Relaxed structures: Ge7Si3C4

In Ge7Si3C4, every Ge atom was replaced by Sn or Pb. Each began in the structure of Ge7Si3C4, and the atoms and the lattice relaxed within its symmetry.

Ge7Si3C4 (R3m), relaxed in GAM (VASP):
{"group": "R3m", "cell": {"a": 3.556, "c": 63.018}, "sites": [["C", "3a", 0, 0, 0.1367], ["C", "3a", 0, 0, 0.4026], ["C", "3a", 0, 0, 0.4272], ["C", "3a", 0, 0, 0.5698], ["Ge", "3a", 0, 0, 0.1048], ["Ge", "3a", 0, 0, 0.5378], ["Ge", "3a", 0, 0, 0.6852], ["Ge", "3a", 0, 0, 0.7249], ["Ge", "3a", 0, 0, 0.8132], ["Ge", "3a", 0, 0, 0.853], ["Ge", "3a", 0, 0, 0.9647], ["Si", "3a", 0, 0, 0.0026], ["Si", "3a", 0, 0, 0.2453], ["Si", "3a", 0, 0, 0.2821]]}

Ge7Si3C4 (R3m), relaxed in r2SCAN (our DFT code):
{"group": "R3m", "cell": {"a": 3.487, "c": 62.525}, "sites": [["C", "3a", 0, 0, 0.4309], ["C", "3a", 0, 0, 0.5723], ["C", "3a", 0, 0, 0.5973], ["C", "3a", 0, 0, 0.8631], ["Ge", "3a", 0, 0, 0.0347], ["Ge", "3a", 0, 0, 0.1477], ["Ge", "3a", 0, 0, 0.1866], ["Ge", "3a", 0, 0, 0.275], ["Ge", "3a", 0, 0, 0.3138], ["Ge", "3a", 0, 0, 0.463], ["Ge", "3a", 0, 0, 0.8949], ["Si", "3a", 0, 0, 0.7182], ["Si", "3a", 0, 0, 0.7555], ["Si", "3a", 0, 0, 0.997]]}

Ge7Si3C4 (R3m), relaxed in rev-vdW-DF2 (CP2K):
{"group": "R3m", "cell": {"a": 3.538, "c": 63.213}, "sites": [["C", "3a", 0, 0, 0.4304], ["C", "3a", 0, 0, 0.5726], ["C", "3a", 0, 0, 0.5973], ["C", "3a", 0, 0, 0.8632], ["Ge", "3a", 0, 0, 0.035], ["Ge", "3a", 0, 0, 0.1474], ["Ge", "3a", 0, 0, 0.1866], ["Ge", "3a", 0, 0, 0.2751], ["Ge", "3a", 0, 0, 0.3141], ["Ge", "3a", 0, 0, 0.4628], ["Ge", "3a", 0, 0, 0.895], ["Si", "3a", 0, 0, 0.7181], ["Si", "3a", 0, 0, 0.7552], ["Si", "3a", 0, 0, 0.9972]]}

Pb7Si3C4 (R3m), unstable to distortion according to a learned potential, relaxed in GAM (VASP):
{"group": "R3m", "cell": {"a": 3.482, "c": 96.478}, "sites": [["C", "3a", 0, 0, 0.4269], ["C", "3a", 0, 0, 0.5718], ["C", "3a", 0, 0, 0.5853], ["C", "3a", 0, 0, 0.8663], ["Pb", "3a", 0, 0, 0.0407], ["Pb", "3a", 0, 0, 0.1536], ["Pb", "3a", 0, 0, 0.1887], ["Pb", "3a", 0, 0, 0.2676], ["Pb", "3a", 0, 0, 0.3137], ["Pb", "3a", 0, 0, 0.454], ["Pb", "3a", 0, 0, 0.8904], ["Si", "3a", 0, 0, 0.0038], ["Si", "3a", 0, 0, 0.7312], ["Si", "3a", 0, 0, 0.7561]]}

Pb7Si3C4 (R3m), unstable to distortion according to a learned potential, relaxed in r2SCAN (our DFT code):
{"group": "R3m", "cell": {"a": 3.428, "c": 92.797}, "sites": [["C", "3a", 0, 0, 0.1321], ["C", "3a", 0, 0, 0.4134], ["C", "3a", 0, 0, 0.4276], ["C", "3a", 0, 0, 0.5736], ["Pb", "3a", 0, 0, 0.1081], ["Pb", "3a", 0, 0, 0.547], ["Pb", "3a", 0, 0, 0.6875], ["Pb", "3a", 0, 0, 0.7314], ["Pb", "3a", 0, 0, 0.8102], ["Pb", "3a", 0, 0, 0.8438], ["Pb", "3a", 0, 0, 0.9623], ["Si", "3a", 0, 0, 0.245], ["Si", "3a", 0, 0, 0.2711], ["Si", "3a", 0, 0, 0.9969]]}

Pb7Si3C4 (R3m), unstable to distortion according to a learned potential, relaxed in rev-vdW-DF2 (CP2K):
{"group": "R3m", "cell": {"a": 3.496, "c": 93.281}, "sites": [["C", "3a", 0, 0, 0.4256], ["C", "3a", 0, 0, 0.5737], ["C", "3a", 0, 0, 0.5879], ["C", "3a", 0, 0, 0.868], ["Pb", "3a", 0, 0, 0.0365], ["Pb", "3a", 0, 0, 0.1556], ["Pb", "3a", 0, 0, 0.1899], ["Pb", "3a", 0, 0, 0.2704], ["Pb", "3a", 0, 0, 0.3116], ["Pb", "3a", 0, 0, 0.4527], ["Pb", "3a", 0, 0, 0.8927], ["Si", "3a", 0, 0, 0.0027], ["Si", "3a", 0, 0, 0.7283], ["Si", "3a", 0, 0, 0.7544]]}
